Relaxed structures: SrIn2SnO6

Films of SrIn2SnO6 with (11-20) faces were cut to different thicknesses. Each has the bulk's composition, and bare surfaces. Indices refer to the conventional cell of the ordered crystal (R-3). The in-plane lattice was held at the bulk's, and all atoms relaxed.

SrIn2SnO6 (R-3), relaxed in r2SCAN+rVV10:
{"group": "R-3", "cell": {"a": 5.519, "c": 17.506}, "sites": [["In", "6c", 0, 0, 0.1864], ["O", "18f", 0.0019, 0.3611, 0.7709], ["Sn", "3b", 0, 0, 0.5], ["Sr", "3a", 0, 0, 0]]}

The (11-20) surface of SrIn2SnO6 (R-3), 5.5 Å film, relaxed in HSE06:
20
Lattice="8.6689 -0.024 0 -1.617 6.4844 0 0 0 17.7788" pbc="T T F"
O 3.528 1.088 6.801
O 5.772 3.142 6.879
O -0.902 5.564 7.308
In 5.539 1.11 7.409
In 1.118 5.882 7.564
Sn 7.504 3.602 7.713
O 0.914 3.682 7.989
Sr 3.43 3.216 8.084
O 3.414 5.651 8.084
O 7.431 1.578 8.286
O 4.764 1.629 9.493
Sr 0.096 0.014 9.695
O 7.163 4.04 9.695
O 0.995 6.032 9.789
Sn 3.074 6.089 10.066
In 0.791 3.832 10.215
In 6.655 2.096 10.37
O 2.811 4.15 10.471
O 6.423 0.064 10.9
O -0.002 2.142 10.978

The (11-20) surface of SrIn2SnO6 (R-3), 5.5 Å film, relaxed in PBEsol:
20
Lattice="8.6584 -0.0004 0 -1.5975 6.4691 0 0 0 17.7788" pbc="T T F"
O 3.516 1.112 6.795
O 5.739 3.171 6.883
O -0.901 5.58 7.307
In 5.537 1.122 7.409
In 1.14 5.873 7.565
Sn 7.497 3.623 7.705
O 0.935 3.669 7.977
Sr 3.426 3.215 8.095
O 3.433 5.636 8.074
O 7.44 1.586 8.277
O 4.749 1.648 9.502
Sr 0.105 0.02 9.684
O 7.159 4.067 9.705
O 0.998 6.034 9.802
Sn 3.094 6.08 10.074
In 0.793 3.83 10.214
In 6.652 2.112 10.37
O 2.834 4.123 10.472
O 6.45 0.063 10.896
O 0.015 2.123 10.984

The (11-20) surface of SrIn2SnO6 (R-3), 5.5 Å film, relaxed in r2SCAN:
20
Lattice="8.6803 -0.0183 0 -1.6149 6.4911 0 0 0 17.7788" pbc="T T F"
O 3.531 1.096 6.791
O 5.761 3.162 6.887
O -0.904 5.579 7.302
In 5.549 1.113 7.404
In 1.132 5.884 7.557
Sn 7.514 3.612 7.704
O 0.92 3.682 7.989
Sr 3.432 3.218 8.092
O 3.422 5.656 8.083
O 7.445 1.584 8.28
O 4.768 1.634 9.499
Sr 0.101 0.018 9.687
O 7.177 4.053 9.696
O 0.998 6.046 9.79
Sn 3.084 6.097 10.075
In 0.786 3.843 10.222
In 6.664 2.105 10.375
O 2.822 4.148 10.477
O 6.452 0.056 10.892
O 0.001 2.14 10.988

The (11-20) surface of SrIn2SnO6 (R-3), 5.5 Å film, relaxed in r2SCAN+rVV10:
20
Lattice="8.6405 0.002 0 -1.5923 6.4549 0 0 0 17.7788" pbc="T T F"
O 3.523 1.093 6.779
O 5.736 3.158 6.88
O -0.897 5.563 7.305
In 5.538 1.111 7.401
In 1.139 5.859 7.557
Sn 7.48 3.618 7.705
O 0.923 3.663 7.99
Sr 3.419 3.202 8.084
O 3.432 5.627 8.085
O 7.42 1.596 8.288
O 4.745 1.634 9.491
Sr 0.105 0.027 9.695
O 7.141 4.058 9.694
O 1.009 6.02 9.789
Sn 3.092 6.067 10.074
In 0.793 3.825 10.222
In 6.626 2.12 10.378
O 2.829 4.12 10.473
O 6.428 0.072 10.899
O 0.001 2.135 11

The (11-20) surface of SrIn2SnO6 (R-3), 8.3 Å film, relaxed in HSE06:
30
Lattice="8.6689 -0.024 0 -1.617 6.4844 0 0 0 20.5433" pbc="T T F"
O -0.636 5.178 6.636
O 3.619 1.036 6.718
O 5.837 2.992 6.809
In 5.554 1.032 7.522
In 1.067 5.897 7.469
Sn 7.606 3.477 7.567
Sr 3.451 3.282 7.749
O 0.991 3.629 8.156
O 7.433 1.536 8.431
O 3.301 5.688 8.399
O 4.618 1.871 9.446
O 7.134 4.158 9.433
O 0.773 6.233 9.563
In 0.582 4.096 10.204
Sr 0 0 10.272
Sn 4.334 -0.012 10.272
In 6.469 2.364 10.34
O 6.279 0.228 10.981
O -0.082 2.302 11.11
O 2.434 4.589 11.097
O 3.751 0.773 12.144
O -0.381 4.924 12.113
O 6.061 2.831 12.387
Sr 3.601 3.178 12.794
Sn -0.554 2.984 12.976
In 1.497 5.428 13.021
In 5.984 0.563 13.074
O 1.215 3.469 13.734
O 3.433 5.425 13.825
O 7.688 1.283 13.907

The (11-20) surface of SrIn2SnO6 (R-3), 8.3 Å film, relaxed in PBEsol:
30
Lattice="8.6584 -0.0004 0 -1.5975 6.4691 0 0 0 20.5433" pbc="T T F"
O -0.622 5.176 6.613
O 3.619 1.046 6.703
O 5.828 3.003 6.794
In 5.561 1.034 7.521
In 1.098 5.876 7.467
Sn 7.612 3.486 7.557
Sr 3.46 3.275 7.745
O 1.022 3.612 8.151
O 7.448 1.531 8.437
O 3.319 5.663 8.394
O 4.603 1.895 9.438
O 7.13 4.183 9.431
O 0.775 6.233 9.567
In 0.596 4.087 10.205
Sr 0 0 10.272
Sn 4.329 0 10.272
In 6.465 2.382 10.339
O 6.285 0.236 10.976
O -0.069 2.286 11.112
O 2.458 4.574 11.105
O 3.742 0.806 12.149
O -0.387 4.937 12.106
O 6.038 2.857 12.392
Sr 3.601 3.193 12.798
Sn -0.552 2.983 12.987
In 1.5 5.435 13.023
In 5.963 0.593 13.076
O 1.233 3.465 13.749
O 3.442 5.423 13.84
O 7.683 1.293 13.93

The (11-20) surface of SrIn2SnO6 (R-3), 8.3 Å film, relaxed in r2SCAN:
30
Lattice="8.6803 -0.0183 0 -1.6149 6.4911 0 0 0 20.5433" pbc="T T F"
O -0.658 5.209 6.644
O 3.625 1.042 6.705
O 5.838 3.005 6.801
In 5.567 1.034 7.515
In 1.075 5.903 7.464
Sn 7.616 3.488 7.558
Sr 3.458 3.292 7.749
O 0.996 3.639 8.142
O 7.45 1.538 8.43
O 3.31 5.693 8.397
O 4.62 1.882 9.446
O 7.143 4.169 9.433
O 0.776 6.245 9.566
In 0.585 4.102 10.202
Sr 0 0 10.272
Sn 4.34 -0.009 10.272
In 6.48 2.371 10.341
O 6.289 0.228 10.978
O -0.077 2.304 11.11
O 2.446 4.591 11.097
O 3.755 0.78 12.146
O -0.384 4.935 12.113
O 6.07 2.834 12.401
Sr 3.608 3.181 12.794
Sn -0.551 2.984 12.985
In 1.498 5.439 13.028
In 5.99 0.57 13.079
O 1.227 3.467 13.742
O 3.44 5.431 13.838
O 7.724 1.264 13.899

The (11-20) surface of SrIn2SnO6 (R-3), 8.3 Å film, relaxed in r2SCAN+rVV10:
30
Lattice="8.6405 0.002 0 -1.5923 6.4549 0 0 0 20.5433" pbc="T T F"
O 3.622 1.033 6.701
O -0.667 5.199 6.661
O 5.82 2.992 6.796
In 5.559 1.024 7.521
In 1.076 5.878 7.467
Sn 7.587 3.488 7.562
Sr 3.454 3.28 7.743
O 1.002 3.621 8.137
O 7.429 1.542 8.443
O 3.321 5.66 8.41
O 4.6 1.887 9.442
O 7.113 4.166 9.434
O 0.784 6.219 9.564
In 0.597 4.079 10.199
Sr 0 0 10.272
Sn 4.32 0.001 10.272
In 6.451 2.378 10.344
O 6.264 0.238 10.98
O -0.065 2.291 11.11
O 2.448 4.57 11.102
O 3.728 0.797 12.134
O -0.381 4.915 12.101
O 6.046 2.836 12.406
Sr 3.594 3.177 12.8
Sn -0.538 2.969 12.981
In 1.489 5.433 13.023
In 5.972 0.579 13.076
O 1.228 3.465 13.747
O 3.426 5.424 13.843
O 7.716 1.258 13.883

The (11-20) surface of SrIn2SnO6 (R-3), 11.1 Å film, relaxed in HSE06:
40
Lattice="8.6689 -0.024 0 -1.617 6.4844 0 0 0 23.3077" pbc="T T F"
O -0.574 5.131 6.576
O 3.637 1.015 6.693
O 5.857 2.984 6.804
In 5.563 1.028 7.52
In 1.083 5.885 7.464
Sn 7.62 3.484 7.571
Sr 3.44 3.262 7.717
O 0.991 3.619 8.21
O 3.302 5.67 8.401
O 7.438 1.551 8.455
O 4.609 1.862 9.394
O 7.121 4.215 9.412
O 0.755 6.245 9.542
In 0.556 4.122 10.247
Sr -0.019 0.083 10.289
In 6.43 2.423 10.308
Sn 2.698 6.469 10.253
O 6.241 0.279 10.995
O -0.189 2.407 11.232
O 2.366 4.65 11.204
O 3.715 0.823 12.076
O -0.458 5.064 12.104
O 5.953 2.927 12.313
In 5.765 0.784 13
Sr 3.545 3.147 13.019
Sn -0.789 3.245 13.055
In 1.352 5.593 13.061
O 1.154 3.469 13.765
O 7.586 1.344 13.913
O 3.457 5.476 13.896
O 4.757 1.655 14.853
O 7.276 4.021 14.907
O 0.918 6.096 15.098
Sr -1.531 6.453 15.591
Sn 2.958 6.207 15.737
In 6.632 2.179 15.788
In 0.826 3.829 15.844
O 6.338 0.222 16.504
O -0.111 2.215 16.614
O 2.483 4.583 16.732

The (11-20) surface of SrIn2SnO6 (R-3), 11.1 Å film, relaxed in PBEsol:
40
Lattice="8.6584 -0.0004 0 -1.5975 6.4691 0 0 0 23.3077" pbc="T T F"
O -0.56 5.126 6.549
O 3.642 1.016 6.676
O 5.846 2.992 6.789
In 5.573 1.023 7.518
In 1.115 5.856 7.46
Sn 7.625 3.492 7.559
Sr 3.451 3.249 7.709
O 1.024 3.601 8.202
O 3.326 5.639 8.397
O 7.454 1.546 8.457
O 4.598 1.878 9.386
O 7.118 4.238 9.408
O 0.762 6.241 9.543
In 0.572 4.111 10.246
Sr -0.012 0.083 10.283
In 6.426 2.438 10.305
Sn 2.716 6.459 10.254
O 6.254 0.283 10.992
O -0.174 2.385 11.23
O 2.391 4.63 11.217
O 3.704 0.85 12.078
O -0.458 5.073 12.091
O 5.935 2.951 12.316
In 5.763 0.796 13.003
Sr 3.543 3.151 13.024
Sn -0.783 3.244 13.054
In 1.361 5.592 13.062
O 1.171 3.462 13.765
O 7.591 1.355 13.922
O 3.473 5.465 13.899
O 4.735 1.688 14.85
O 7.265 4.064 14.911
O 0.909 6.102 15.106
Sr -1.518 6.454 15.599
Sn 2.966 6.211 15.749
In 6.616 2.211 15.79
In 0.818 3.848 15.848
O 6.343 0.242 16.518
O -0.112 2.218 16.632
O 2.493 4.578 16.758

The (11-20) surface of SrIn2SnO6 (R-3), 11.1 Å film, relaxed in r2SCAN:
40
Lattice="8.6803 -0.0183 0 -1.6149 6.4911 0 0 0 23.3077" pbc="T T F"
O -0.591 5.154 6.573
O 3.65 1.009 6.675
O 5.859 2.991 6.794
In 5.58 1.022 7.511
In 1.095 5.881 7.456
Sn 7.631 3.491 7.558
Sr 3.449 3.264 7.707
O 0.999 3.624 8.195
O 3.317 5.667 8.4
O 7.457 1.552 8.452
O 4.613 1.866 9.387
O 7.132 4.226 9.407
O 0.762 6.254 9.541
In 0.559 4.127 10.245
Sr -0.015 0.086 10.283
In 6.438 2.43 10.305
Sn 2.709 6.475 10.252
O 6.256 0.28 10.993
O -0.186 2.406 11.231
O 2.379 4.65 11.207
O 3.719 0.83 12.076
O -0.461 5.078 12.1
O 5.957 2.939 12.315
In 5.775 0.788 13.003
Sr 3.548 3.151 13.025
Sn -0.791 3.252 13.056
In 1.359 5.6 13.063
O 1.156 3.474 13.767
O 7.6 1.352 13.921
O 3.466 5.483 13.9
O 4.756 1.666 14.856
O 7.281 4.042 14.908
O 0.919 6.103 15.112
Sr -1.532 6.463 15.601
Sn 2.967 6.218 15.749
In 6.633 2.197 15.797
In 0.823 3.846 15.852
O 6.354 0.227 16.514
O -0.118 2.228 16.633
O 2.509 4.573 16.735

The (11-20) surface of SrIn2SnO6 (R-3), 11.1 Å film, relaxed in r2SCAN+rVV10:
40
Lattice="8.6405 0.002 0 -1.5923 6.4549 0 0 0 23.3077" pbc="T T F"
O -0.6 5.147 6.592
O 3.647 1 6.674
O 5.838 2.982 6.796
In 5.571 1.013 7.52
In 1.098 5.856 7.464
Sn 7.6 3.494 7.565
Sr 3.444 3.251 7.703
O 1.005 3.607 8.194
O 3.329 5.633 8.414
O 7.436 1.559 8.465
O 4.591 1.866 9.387
O 7.105 4.226 9.413
O 0.773 6.225 9.546
In 0.572 4.101 10.246
Sr -0.01 0.087 10.289
In 6.407 2.438 10.307
Sn 2.716 6.444 10.256
O 6.235 0.287 10.995
O -0.176 2.39 11.236
O 2.385 4.622 11.211
O 3.7 0.838 12.072
O -0.453 5.061 12.097
O 5.93 2.944 12.313
In 5.757 0.793 13.001
Sr 3.534 3.142 13.018
Sn -0.784 3.239 13.052
In 1.36 5.583 13.062
O 1.159 3.458 13.762
O 7.573 1.364 13.921
O 3.467 5.46 13.895
O 4.729 1.672 14.842
O 7.243 4.052 14.894
O 0.927 6.076 15.114
Sr -1.512 6.432 15.605
Sn 2.972 6.191 15.743
In 6.594 2.217 15.787
In 0.834 3.828 15.843
O 6.326 0.249 16.512
O -0.123 2.229 16.634
O 2.531 4.536 16.716
